Trigonal Zr6N6Te2S from first principles

This crystal was modelled from Zr2N2Te (P-3m1) by replacing 33.3% of the Te by S in an ordered pattern.

How was it computed?
r2SCAN: meta-GGA DFT (our DFT code), gave the structure
PBEsol: plane-wave DFT (our DFT code), relaxed for itself
PET-OMAD-S: machine-learned potential, relaxed for itself

Computing times, on virtual CPUs of a shared AMD EPYC server
Method | k-points | One run
r2SCAN (our DFT code) | 6×6×5 | 62 s on 1 CPU
r2SCAN (VASP) | 6×6×5 | not given
PBEsol (our DFT code) | 6×6×5 | 29 s on 1 CPU
mBEEF (VASP) | 6×6×5 | not given
r2SCAN+SOC (our DFT code) | 6×6×5 | 72 s on 2 CPUs
HSE06 (our DFT code) | 6×6×5 | 52 s on 8 CPUs
HISS (our DFT code) | 6×6×5 | 54 s on 8 CPUs
PET-OMAD-S | n/a | under 1 s on 1 CPU
One run is the wall time to compute the 15-atom cell from scratch, at fixed geometry with those k-points, plus any analysis of its bands, orbitals and charges, which differs between methods.

The formation energy's elemental references include the S8 molecule. The density of states is a broadened average over interpolated bands, and can be 20% or more from the value at the Fermi level itself.

Where are the atoms?
The crystal is trigonal (P-31m). Its primitive cell in extended XYZ format, in Å:
15
Lattice="0 6.3714 0 -5.5178 -3.1857 0 0 0 6.8782" pbc="T T T"
N 0 2.122 4.316
N -3.68 2.125 4.316
N -1.837 -1.061 4.316
N -3.68 -2.125 2.562
N -1.837 1.061 2.562
N 0 4.25 2.562
Zr 0 2.098 2.148
Zr -3.701 2.137 2.148
Zr -1.817 -1.049 2.148
Zr -3.701 -2.137 4.73
Zr -1.817 1.049 4.73
Zr 0 4.273 4.73
S 0 0 0
Te -3.679 0 0
Te -1.839 3.186 0

What is known of its stability?
At 0 K, PBEsol finds it unstable, with imaginary vibration at the zone centre (down to 77i cm⁻¹).

What does the calculation predict?
Property | Method and value
Formation energy (eV/atom) | r2SCAN gives −1.725, PBEsol gives −1.592, PET-OMAD-S gives −1.625
Volume per atom (Å³) | r2SCAN gives 16.12, PBEsol gives 15.71, PET-OMAD-S gives 15.73
Bulk modulus (GPa) | PBEsol gives 151, PET-OMAD-S gives 144
Density of states within 0.4 eV of E_F (states/eV per atom) | r2SCAN gives 0.05, PBEsol gives 0.08

It has no band gap in r2SCAN, and the states at the Fermi level are mainly Zr d and Te p.